Relaxed structures: In5PAs4

In In5PAs4, every In atom was replaced by Al or Ga. Each began in the structure of In5PAs4, and the atoms and the lattice relaxed within its symmetry.

In5PAs4 (I-4m2), relaxed in PBEsol+D3(BJ) (VASP):
{"group": "I-4m2", "cell": {"a": 4.24, "c": 29.851}, "sites": [["As", "4e", 0, 0, 0.0979], ["As", "4e", 0, 0, 0.3007], ["In", "2d", 0, 0.5, 0.75], ["In", "4f", 0, 0.5, 0.1485], ["In", "4f", 0, 0.5, 0.5472], ["P", "2b", 0, 0, 0.5]]}

In5PAs4 (I-4m2), relaxed in MS1 (VASP):
{"group": "I-4m2", "cell": {"a": 4.31, "c": 30.384}, "sites": [["As", "4e", 0, 0, 0.0981], ["As", "4e", 0, 0, 0.3007], ["In", "2d", 0, 0.5, 0.75], ["In", "4f", 0, 0.5, 0.1486], ["In", "4f", 0, 0.5, 0.5476], ["P", "2b", 0, 0, 0.5]]}

In5PAs4 (I-4m2), relaxed in rev-vdW-DF2 (CP2K):
{"group": "I-4m2", "cell": {"a": 4.352, "c": 30.65}, "sites": [["As", "4e", 0, 0, 0.0977], ["As", "4e", 0, 0, 0.3008], ["In", "2d", 0, 0.5, 0.75], ["In", "4f", 0, 0.5, 0.1484], ["In", "4f", 0, 0.5, 0.5471], ["P", "2b", 0, 0, 0.5]]}

Al5PAs4 (I-4m2), relaxed in PBEsol+D3(BJ) (VASP):
{"group": "I-4m2", "cell": {"a": 3.954, "c": 27.924}, "sites": [["Al", "2d", 0, 0.5, 0.75], ["Al", "4f", 0, 0.5, 0.1484], ["Al", "4f", 0, 0.5, 0.5471], ["As", "4e", 0, 0, 0.0977], ["As", "4e", 0, 0, 0.3008], ["P", "2b", 0, 0, 0.5]]}

Al5PAs4 (I-4m2), relaxed in MS1 (VASP):
{"group": "I-4m2", "cell": {"a": 4.003, "c": 28.303}, "sites": [["Al", "2d", 0, 0.5, 0.75], ["Al", "4f", 0, 0.5, 0.1485], ["Al", "4f", 0, 0.5, 0.5472], ["As", "4e", 0, 0, 0.0978], ["As", "4e", 0, 0, 0.3007], ["P", "2b", 0, 0, 0.5]]}

Al5PAs4 (I-4m2), relaxed in rev-vdW-DF2 (CP2K):
{"group": "I-4m2", "cell": {"a": 4.021, "c": 28.411}, "sites": [["Al", "2d", 0, 0.5, 0.75], ["Al", "4f", 0, 0.5, 0.1484], ["Al", "4f", 0, 0.5, 0.547], ["As", "4e", 0, 0, 0.0976], ["As", "4e", 0, 0, 0.3008], ["P", "2b", 0, 0, 0.5]]}

Ga5PAs4 (I-4m2), relaxed in PBEsol+D3(BJ) (VASP):
{"group": "I-4m2", "cell": {"a": 3.938, "c": 27.752}, "sites": [["As", "4e", 0, 0, 0.0978], ["As", "4e", 0, 0, 0.3008], ["Ga", "2d", 0, 0.5, 0.75], ["Ga", "4f", 0, 0.5, 0.1485], ["Ga", "4f", 0, 0.5, 0.547], ["P", "2b", 0, 0, 0.5]]}

Ga5PAs4 (I-4m2), relaxed in MS1 (VASP):
{"group": "I-4m2", "cell": {"a": 3.99, "c": 28.243}, "sites": [["As", "4e", 0, 0, 0.0977], ["As", "4e", 0, 0, 0.3008], ["Ga", "2d", 0, 0.5, 0.75], ["Ga", "4f", 0, 0.5, 0.1484], ["Ga", "4f", 0, 0.5, 0.5469], ["P", "2b", 0, 0, 0.5]]}

Ga5PAs4 (I-4m2), relaxed in rev-vdW-DF2 (CP2K):
{"group": "I-4m2", "cell": {"a": 4.039, "c": 28.416}, "sites": [["As", "4e", 0, 0, 0.0977], ["As", "4e", 0, 0, 0.3009], ["Ga", "2d", 0, 0.5, 0.75], ["Ga", "4f", 0, 0.5, 0.1482], ["Ga", "4f", 0, 0.5, 0.5472], ["P", "2b", 0, 0, 0.5]]}

Ga5PAs4 (I-4m2), held on the lattice of In5PAs4, relaxed in PBEsol+D3(BJ) (VASP):
{"group": "I-4m2", "cell": {"a": 4.24, "c": 29.849}, "sites": [["As", "4e", 0, 0, 0.0979], ["As", "4e", 0, 0, 0.3007], ["Ga", "2d", 0, 0.5, 0.75], ["Ga", "4f", 0, 0.5, 0.1485], ["Ga", "4f", 0, 0.5, 0.5473], ["P", "2b", 0, 0, 0.5]]}

Ga5PAs4 (I-4m2), held on the lattice of In5PAs4, relaxed in MS1 (VASP):
{"group": "I-4m2", "cell": {"a": 4.311, "c": 30.378}, "sites": [["As", "4e", 0, 0, 0.0985], ["As", "4e", 0, 0, 0.3005], ["Ga", "2d", 0, 0.5, 0.75], ["Ga", "4f", 0, 0.5, 0.149], ["Ga", "4f", 0, 0.5, 0.548], ["P", "2b", 0, 0, 0.5]]}

Ga5PAs4 (I-4m2), held on the lattice of In5PAs4, relaxed in rev-vdW-DF2 (CP2K):
{"group": "I-4m2", "cell": {"a": 4.352, "c": 30.649}, "sites": [["As", "4e", 0, 0, 0.0978], ["As", "4e", 0, 0, 0.3006], ["Ga", "2d", 0, 0.5, 0.75], ["Ga", "4f", 0, 0.5, 0.1487], ["Ga", "4f", 0, 0.5, 0.5469], ["P", "2b", 0, 0, 0.5]]}
